Ga4Al2N5As (P3m1)

Ga4Al2N5As was built from Ga4Al2N5P (P3m1; itself made from GaN by substitution) by replacing P by As.

How was it computed?
PBE: plane-wave DFT (VASP), gave the structure
SevenNet-0: machine-learned potential, relaxed for itself

Computing times, on virtual CPUs of a shared server
Method | k-points | One run
PBE (VASP) | 12×12×2 | 5.1 min on 1 CPU
SevenNet-0 | n/a | under 1 s on 1 CPU
One run is the wall time to compute the 12-atom cell from scratch, at fixed geometry with those k-points, plus any analysis of its bands, orbitals and charges, which differs between methods.

An atom moved by 1.1 Å as the cell relaxed, so its bonds may not be those that it was built with. The cell's proportions changed by 23% as it relaxed. A machine-learned potential finds that this structure, once disturbed, distorts and gains at least 29 meV per atom. The density of states is a broadened average over interpolated bands, and can be 20% or more from the value at the Fermi level itself.

Where are the atoms?
data_Ga4Al2N5As
_symmetry_space_group_name_H-M 'P3m1'
_symmetry_Int_Tables_number 156
_cell_length_a 3.147
_cell_length_b 3.147
_cell_length_c 19.168
_cell_angle_alpha 90
_cell_angle_beta 90
_cell_angle_gamma 120
loop_
_atom_site_label
_atom_site_fract_x
_atom_site_fract_y
_atom_site_fract_z
N1 0.3333 0.6667 0.7711
N2 0.6667 0.3333 0.9099
N3 0.3333 0.6667 0.3092
N4 0.3333 0.6667 0.0407
N5 0.6667 0.3333 0.171
Al1 0.3333 0.6667 0.1399
Al2 0.6667 0.3333 0.0089
As1 0.6667 0.3333 0.6026
Ga1 0.3333 0.6667 0.8737
Ga2 0.6667 0.3333 0.7344
Ga3 0.3333 0.6667 0.4145
Ga4 0.6667 0.3333 0.2741

What is known of its stability?
At 0 K, SevenNet-0 finds it unstable, with imaginary vibration in a supercell of 48 atoms (down to 107i cm⁻¹).

What does the calculation predict?
Formation energy (eV/atom): PBE gives −0.602, SevenNet-0 gives −0.638
Volume per atom (Å³): PBE gives 13.70, SevenNet-0 gives 13.09
Bulk modulus (GPa): SevenNet-0 gives 110
Density of states within 0.4 eV of E_F (states/eV per atom): PBE gives 0.10

It has no band gap in PBE.